Relaxed structures: Rb2PuO2Cl4

The amount of N in Rb2PuO2Cl4 was varied, by putting it in place of one O atom in cells of 36 and 18 atoms. In each cell the atoms and the lattice relaxed.

Rb2PuO2Cl4 (C2/m), spin-polarized, relaxed in PBEsol:
{"group": "C2/m", "cell": {"a": 11.405, "b": 7.438, "c": 5.592, "beta": 97.07}, "sites": [["Cl", "8j", 0.1058, 0.2423, 0.2844], ["O", "4i", 0.1155, 0.5, 0.7368], ["Pu", "2d", 0, 0.5, 0.5], ["Rb", "4i", 0.1599, 0, 0.8011]]}

Rb2PuO2Cl4 (C2/m), spin-polarized, relaxed in r2SCAN:
{"group": "C2/m", "cell": {"a": 11.489, "b": 7.595, "c": 5.608, "beta": 95.75}, "sites": [["Cl", "8j", 0.1081, 0.2437, 0.2803], ["O", "4i", 0.112, 0.5, 0.7329], ["Pu", "2d", 0, 0.5, 0.5], ["Rb", "4i", 0.1564, 0, 0.7958]]}

N substituting for O in Rb2PuO2Cl4 (C2/m), 12.5% N, spin-polarized, relaxed in PBEsol:
36
Lattice="-0.7079 7.4097 5.5508 -0.7079 -7.4097 5.5508 11.376 0 -0.3743" pbc="T T T"
Rb 9.398 0 0.752
O 4.127 0 1.308
Cl 6.666 -1.893 1.375
Cl 6.666 1.893 1.375
Cl 0.989 -1.804 1.563
Cl 0.989 1.804 1.563
Pu 5.342 0 2.587
Cl 9.705 -1.799 3.597
Cl 9.705 1.799 3.597
Cl 4.019 -1.889 3.811
N 6.519 0 3.83
Cl 4.019 1.889 3.811
O 0.822 -3.725 4.07
O 0.822 3.725 4.07
Rb 6.981 -3.634 4.249
Rb 6.981 3.634 4.249
Rb 1.267 0 4.418
Rb 8.622 0 6.23
Rb 2.986 -3.721 6.495
Rb 2.986 3.721 6.495
O 9.148 -3.689 6.64
O 9.148 3.689 6.64
O 3.449 0 6.857
Cl 5.941 -1.932 6.961
Cl 5.941 1.932 6.961
Cl 0.284 -1.782 7.104
Cl 0.284 1.782 7.104
Pu 4.62 0 8.159
Pu -1.057 -3.687 8.318
Pu -1.057 3.687 8.318
Cl 8.968 -1.79 9.157
Cl 8.968 1.79 9.157
Cl 3.29 -1.923 9.364
Cl 3.29 1.923 9.364
O 5.792 0 9.459
Rb 0.584 0 10.009

N substituting for O in Rb2PuO2Cl4 (C2/m), 25% N, spin-polarized, relaxed in PBEsol:
18
Lattice="0 -7.3837 0 -4.9172 3.6919 -5.3053 6.4531 -3.6919 -5.8046" pbc="T T T"
O -0.023 -3.692 -9.624
Cl 2.476 -5.611 -9.537
Cl 2.476 -1.773 -9.537
Pu 1.159 -3.692 -8.328
Cl -0.165 -5.599 -7.11
Cl -0.165 -1.785 -7.11
O 2.341 -3.692 -7.031
Rb 2.774 -7.384 -6.682
Rb -2.874 -3.692 -6.393
Rb 4.45 -3.692 -4.649
Rb -1.313 0 -4.502
O -0.816 -3.692 -4.073
Cl 1.721 -5.582 -3.978
Cl 1.721 -1.802 -3.978
Pu 0.387 -3.692 -2.782
Cl -0.94 -5.579 -1.572
Cl -0.94 -1.805 -1.572
N 1.554 -3.692 -1.532

N substituting for O in Rb2PuO2Cl4 (C2/m), 25% N, spin-polarized, relaxed in r2SCAN:
18
Lattice="0 -7.5214 0 -5.0094 3.7607 -5.387 6.4518 -3.7607 -5.7805" pbc="T T T"
O -0.075 -3.761 -9.67
Cl 2.431 -5.711 -9.592
Cl 2.431 -1.81 -9.592
Pu 1.091 -3.761 -8.372
Cl -0.257 -5.696 -7.14
O 2.257 -3.761 -7.074
Cl -0.257 -1.825 -7.14
Rb 2.7 -7.521 -6.72
Rb -2.976 -3.761 -6.47
Rb 4.476 -3.761 -4.617
Rb -1.345 0 -4.532
O -0.831 -3.761 -4.081
Cl 1.718 -5.677 -4.004
Cl 1.718 -1.845 -4.004
Pu 0.361 -3.761 -2.795
Cl -0.989 -5.674 -1.576
N 1.518 -3.761 -1.551
Cl -0.989 -1.847 -1.576
